Cu2PS4 (I-42m)

The starting structure is a calculated one from the Alexandria database (agm003447470).

Method
r2SCAN: meta-GGA DFT (our DFT code), gave the structure
HSE06: hybrid DFT (our DFT code), at the r2SCAN geometry
PBEsol: plane-wave DFT (our DFT code), relaxed for itself
MACE-MPA-0: machine-learned potential, relaxed for itself

Computing times, on virtual CPUs of a shared AMD EPYC server
Method | k-points | One run
r2SCAN (our DFT code) | 9×9×9 | 64 s on 1 CPU
r2SCAN (VASP) | 9×9×9 | not given
PBEsol (our DFT code) | 9×9×9 | 42 s on 1 CPU
rMS-RPBEl (VASP) | 9×9×9 | not given
r2SCAN+D3(BJ) (our DFT code) | 9×9×9 | 41 s on 1 CPU
HSE06 (our DFT code) | 9×9×9 | 66 s on 12 CPUs
MACE-MPA-0 | n/a | under 1 s on 1 CPU
One run is the wall time to compute the 7-atom cell from scratch, at fixed geometry with those k-points, plus any analysis of its bands, orbitals and charges, which differs between methods.

The formation energy's elemental references include orthorhombic P and the S8 molecule. HSE06 tends to make a metal's bands too wide and its moments too large, so a GGA is often nearer to measurement. The density of states is a broadened average over interpolated bands, and can be 20% or more from the value at the Fermi level itself.

Structure
The crystal is tetragonal (I-42m). Its primitive cell in POSCAR format:
Cu2PS4
1.0
-2.7389 2.7389 4.5236
2.7389 -2.7389 4.5236
2.7389 2.7389 -4.5236
P S Cu
1 4 2
Direct
0 0 0
0.8942 0.3458 0
0.6542 0.6542 0.5484
0.3458 0.8942 0
0.1058 0.1058 0.4516
0.25 0.75 0.5
0.75 0.25 0.5

Properties
Property | r2SCAN | HSE06 | PBEsol | MACE-MPA-0
Formation energy (eV/atom) | −0.346 | n/a | −0.285 | −0.260
Volume per atom (Å³) | 19.39 | n/a | 18.59 | 19.56
Bulk modulus (GPa) | n/a | n/a | 47 | 38
Density of states at E_F (states/eV per atom) | 0.94 | 0.73 | 0.86 | n/a
Shear modulus (GPa) | n/a | n/a | 16 | 18
Debye temperature from elasticity (K) | n/a | n/a | 268 | 282
Highest phonon at Γ (cm⁻¹) | n/a | n/a | 505 | 426

It has no band gap in r2SCAN, and the states at the Fermi level are mainly S p and Cu d. It has none in HSE06 either.

Stability
At 0 K, PBEsol finds no imaginary vibration at the zone centre.